Relaxed structures: LaLuO3

Films of LaLuO3 with (010) faces were cut to different thicknesses. Each has the bulk's composition, and bare surfaces. Indices refer to the conventional cell of the ordered crystal (P21/m). The in-plane lattice was held at the bulk's, and all atoms relaxed.

LaLuO3 (P21/m), relaxed in r2SCAN (VASP):
{"group": "P2_1/m", "cell": {"a": 5.854, "b": 3.737, "c": 6.632, "beta": 90.96}, "sites": [["La", "2e", 0.2418, 0.75, 0.3952], ["Lu", "2e", 0.2508, 0.25, 0.9242], ["O", "2e", 0.0178, 0.25, 0.2099], ["O", "2e", 0.3331, 0.25, 0.5984], ["O", "2e", 0.364, 0.75, 0.0686]]}

LaLuO3 (P21/m), relaxed in PBE (GPAW):
{"group": "P2_1/m", "cell": {"a": 5.93, "b": 3.774, "c": 6.629, "beta": 90.74}, "sites": [["La", "2e", 0.2436, 0.75, 0.3966], ["Lu", "2e", 0.2528, 0.25, 0.9257], ["O", "2e", 0.023, 0.25, 0.2142], ["O", "2e", 0.3362, 0.25, 0.5995], ["O", "2e", 0.3633, 0.75, 0.0652]]}

The (010) surface of LaLuO3 (P21/m), 5.6 Å film, relaxed in r2SCAN (VASP):
15
Lattice="6.6306 -0.0036 0 -0.093 5.8537 0 0 0 16.7651" pbc="T T F"
La 2.713 1.769 6.325
O 2.543 3.996 6.303
O 0.608 2.096 6.527
Lu 0.371 4.333 6.781
O 5.277 5.684 6.854
Lu 6.139 1.294 8.383
O 3.649 1.934 8.383
O 5.934 3.474 8.383
La 3.794 4.613 8.383
O 1.221 5.578 8.383
O 5.277 5.684 9.911
Lu 0.371 4.333 9.984
O 0.608 2.096 10.238
La 2.713 1.769 10.44
O 2.543 3.996 10.462

The (010) surface of LaLuO3 (P21/m), 5.6 Å film, relaxed in PBE (GPAW):
15
Lattice="6.627 0.0081 0 -0.0827 5.9301 0 0 0 16.7651" pbc="T T F"
La 2.732 1.839 6.293
O 2.554 4.055 6.274
O 0.615 2.123 6.512
Lu 0.372 4.377 6.778
O 5.287 5.765 6.854
Lu 6.154 1.308 8.383
O 3.618 1.978 8.383
O 5.925 3.51 8.383
La 3.791 4.692 8.383
O 1.226 5.607 8.383
O 5.287 5.765 9.911
Lu 0.372 4.377 9.987
O 0.615 2.123 10.253
La 2.732 1.839 10.472
O 2.554 4.055 10.491

The (010) surface of LaLuO3 (P21/m), 7.5 Å film, relaxed in r2SCAN (VASP) (doubtful: the cells may differ in a second way, such as a distortion that only some of them made, so their differences needn't come from the stated change):
20
Lattice="6.6306 -0.0036 0 -0.093 5.8537 0 0 0 18.6477" pbc="T T F"
O 0.538 2.57 6.247
La 2.752 1.875 6.381
O 2.742 4.116 6.543
Lu 0.595 4.667 6.84
O 5.391 5.843 6.864
O 1.625 0.529 7.954
Lu 6.236 1.715 7.979
O 4.05 2.153 8.26
La 4.063 4.571 8.398
O 6.349 3.927 8.552
O 0.188 1.923 10.096
La 2.475 1.279 10.249
O 2.488 3.697 10.388
Lu 0.302 4.135 10.669
O 4.913 5.321 10.694
O 1.146 0.007 11.783
Lu 5.943 1.183 11.808
O 3.796 1.734 12.104
La 3.785 3.975 12.267
O 6 3.28 12.401

The (010) surface of LaLuO3 (P21/m), 7.5 Å film, relaxed in PBE (GPAW) (doubtful: the cells may differ in a second way, such as a distortion that only some of them made, so their differences needn't come from the stated change):
20
Lattice="6.627 0.0081 0 -0.0827 5.9301 0 0 0 18.6477" pbc="T T F"
O 0.53 2.639 6.217
La 2.753 1.939 6.355
O 2.758 4.182 6.531
Lu 0.61 4.741 6.836
O 5.486 0.009 6.869
O 1.642 0.567 7.921
Lu 6.239 1.764 7.949
O 4.059 2.228 8.232
La 4.081 4.632 8.395
O 6.38 4.002 8.56
O 0.164 1.936 10.088
La 2.464 1.306 10.252
O 2.485 3.71 10.415
Lu 0.305 4.174 10.699
O 4.902 5.371 10.727
Lu 5.934 1.197 11.811
O 1.058 5.929 11.779
O 3.787 1.756 12.116
La 3.791 3.999 12.292
O 6.014 3.299 12.431
